Computed properties of In2CN (P4/mmm)

In2CN was built from ZrN (Fm-3m) by replacing 50% of the N by C in an ordered pattern, then replacing Zr by In.

How was it computed?
We optimised the atoms and lattice with plane-wave PBE in VASP, keeping the symmetry. For comparison we relaxed it with the machine-learned potential PET-MAD-S 1.6 and LDA (our DFT code).

Computing times, on virtual CPUs of a shared Intel Xeon (Granite Rapids) server
Method | k-points | One run
PBE (VASP) | 12×12×9 | not given
LDA (our DFT code) | 12×12×9 | 15 s on 1 CPU
r2SCAN+SOC (our DFT code) | 12×12×9 | 4.1 min on 1 CPU
PET-MAD-S 1.6 | n/a | under 1 s on 1 CPU
One run is the wall time to compute the 4-atom cell from scratch, at fixed geometry with those k-points, plus any analysis of its bands, orbitals and charges, which differs between methods.

The density of states is a broadened average over interpolated bands, and can be 20% or more from the value at the Fermi level itself. The formation energy's elemental references include diamond-cubic C. The Fermi velocity is from interpolated bands, which at times puts it 10 to 20% too low.

Where are the atoms?
The crystal is tetragonal (P4/mmm). Its primitive cell in POSCAR format:
In2CN
1.0
0 -2.3818 2.3818
0 2.3818 2.3818
-4.7804 0 0
C N In
1 1 2
Direct
0 0 0
0.5 0.5 0.5
0 0 0.5
0.5 0.5 0

What is known of its stability?
At 0 K, PBE in our DFT code finds no imaginary vibration at the zone centre. In PBE it is unstable against its elements.

What does the calculation predict?
Formation energy (eV/atom): PBE gives 0.908, PET-MAD-S 1.6 gives 0.757, LDA gives 0.773
Volume per atom (Å³): PBE gives 13.56, PET-MAD-S 1.6 gives 13.12, LDA gives 12.67
Bulk modulus (GPa): PET-MAD-S 1.6 gives 158
Density of states at E_F (states/eV per atom): PBE gives 0.48, LDA gives 0.43
Highest phonon at Γ (cm⁻¹): PET-MAD-S 1.6 gives 477
Mean Fermi velocity (10⁵ m/s): PBE gives 5.0, LDA gives 5.4

It has no band gap in PBE, and the states at the Fermi level are mainly N p and C p.